Relaxed structures: Cd3Zn5S2Te6

In Cd3Zn5S2Te6, one Cd atom in 6 (next to 1 S and 3 Te) was replaced by Ga or Au. All runs used one cell of 32 atoms, in which the atoms and the lattice relaxed.

Ga substituting for Cd (next to 1 S and 3 Te) in Cd3Zn5S2Te6 (Cm), 1 in 6, relaxed in r2SCAN:
32
Lattice="-0.0146 8.5883 0.0338 -1.8943 -4.2625 7.2856 14.4974 -2.1719 -0.0779" pbc="T T T"
Te 9.856 -0.022 0.07
Te 9.85 4.268 0.078
Te 6.143 2.106 0.345
Te 6.159 6.412 0.375
Zn 10.455 -2.177 1.428
Zn 10.502 2.121 1.435
Zn -0.031 6.444 1.392
Zn -0.028 2.073 1.474
Te 13.057 -2.222 2.038
Te 13.132 2.075 2.027
S 2.199 2.132 2.082
S 2.187 6.446 2.071
Zn 6.362 -2.169 2.981
Zn 6.34 2.146 2.979
Zn 2.581 0.002 3.312
Zn 2.508 4.302 3.299
Te 8.943 2.16 3.533
Te 8.955 -2.153 3.563
Te 5.182 -0.016 3.968
Te 5.12 4.279 3.989
Cd -1.007 0.092 4.84
Ga -1.058 4.483 4.801
Cd 9.659 -4.319 5.157
Cd 9.644 0.022 5.153
S 1.44 0.023 5.419
S 1.25 4.318 5.379
Te 12.34 0.163 5.947
Te 12.318 -4.261 6.06
Zn 5.409 -4.291 6.602
Zn 5.39 -0.006 6.617
Cd 1.493 -2.128 6.928
Cd 1.521 2.171 6.94

Ga substituting for Cd (next to 1 S and 3 Te) in Cd3Zn5S2Te6 (Cm), 1 in 6, relaxed in PBEsol:
32
Lattice="-0.0156 8.5175 0.0309 -1.8765 -4.2293 7.2171 14.3791 -2.1558 -0.0729" pbc="T T T"
Te 9.773 -0.024 0.074
Te 9.766 4.227 0.079
Te 6.088 2.085 0.341
Te 6.107 6.357 0.371
Zn 10.369 -2.164 1.419
Zn 10.425 2.1 1.424
Zn -0.023 6.389 1.372
Zn -0.018 2.035 1.475
Te 12.947 -2.218 2.023
Te 13.031 2.048 1.998
S 2.182 6.392 2.045
S 2.198 2.111 2.058
Zn 6.312 -2.155 2.957
Zn 6.287 2.126 2.953
Zn 2.558 -0.008 3.274
Zn 2.484 4.263 3.265
Te 8.882 -2.137 3.538
Te 8.87 2.141 3.501
Te 5.139 -0.02 3.93
Te 5.076 4.241 3.95
Ga -1.062 4.469 4.746
Cd -0.995 0.1 4.797
Cd 9.579 -4.286 5.114
Cd 9.566 0.023 5.109
S 1.238 4.282 5.332
S 1.431 0.021 5.374
Te 12.236 0.169 5.886
Te 12.209 -4.209 6.018
Zn 5.366 -4.26 6.541
Zn 5.345 -0.011 6.554
Cd 1.48 -2.115 6.86
Cd 1.511 2.157 6.869

Au substituting for Cd (next to 1 S and 3 Te) in Cd3Zn5S2Te6 (Cm), 1 in 6, relaxed in r2SCAN:
32
Lattice="0.0002 8.5067 -0.0049 -1.8951 -4.2575 7.2476 14.6484 -2.1264 -0.0141" pbc="T T T"
Te 9.929 0.002 0.103
Te 9.93 4.25 0.099
Te 6.238 2.129 0.372
Te 6.239 6.379 0.372
Zn -0.048 2.136 1.38
Zn -0.047 6.369 1.374
Zn 10.585 -2.127 1.47
Zn 10.622 2.127 1.467
S 2.199 2.122 2.023
S 2.2 6.378 2.021
Te 13.195 -2.127 2.06
Te 13.204 2.128 2.099
Zn 6.448 -2.128 2.997
Zn 6.452 2.125 2.991
Zn 2.602 -0.004 3.282
Zn 2.598 4.25 3.313
Te 9.036 -2.127 3.571
Te 9.039 2.123 3.553
Te 5.22 4.251 3.949
Te 5.214 0 3.951
Cd -1.006 -0.004 4.799
Au -0.973 4.256 4.752
Cd 9.767 -4.261 5.186
Cd 9.775 0.005 5.186
S 1.446 -0.006 5.385
S 1.443 4.247 5.381
Te 12.426 -4.322 5.98
Te 12.433 0.068 5.977
Zn 5.483 -4.257 6.591
Zn 5.486 -0.003 6.588
Cd 1.61 -2.155 6.889
Cd 1.611 2.143 6.889

Au substituting for Cd (next to 1 S and 3 Te) in Cd3Zn5S2Te6 (Cm), 1 in 6, relaxed in PBEsol:
32
Lattice="0.0003 8.43 -0.0036 -1.8788 -4.2181 7.1786 14.5332 -2.107 -0.0113" pbc="T T T"
Te 9.842 0.001 0.107
Te 9.845 4.213 0.104
Te 6.186 2.111 0.373
Te 6.187 6.322 0.374
Zn -0.049 2.121 1.356
Zn -0.049 6.308 1.352
Zn 10.511 -2.107 1.463
Zn 10.544 2.107 1.458
Te 13.094 -2.108 2.041
S 2.187 2.106 1.999
S 2.187 6.32 1.998
Te 13.099 2.109 2.083
Zn 6.403 -2.108 2.976
Zn 6.405 2.106 2.97
Zn 2.574 -0.003 3.246
Zn 2.576 4.213 3.268
Te 8.967 -2.108 3.545
Te 8.968 2.103 3.526
Te 5.166 0 3.914
Te 5.175 4.213 3.911
Au -0.916 4.217 4.706
Cd -1.011 -0.003 4.76
Cd 9.69 -4.223 5.148
Cd 9.698 0.005 5.149
S 1.425 -0.004 5.338
S 1.443 4.211 5.34
Te 12.326 -4.298 5.915
Te 12.333 0.083 5.912
Zn 5.436 -4.218 6.526
Zn 5.442 -0.001 6.525
Cd 1.599 -2.126 6.831
Cd 1.6 2.118 6.83
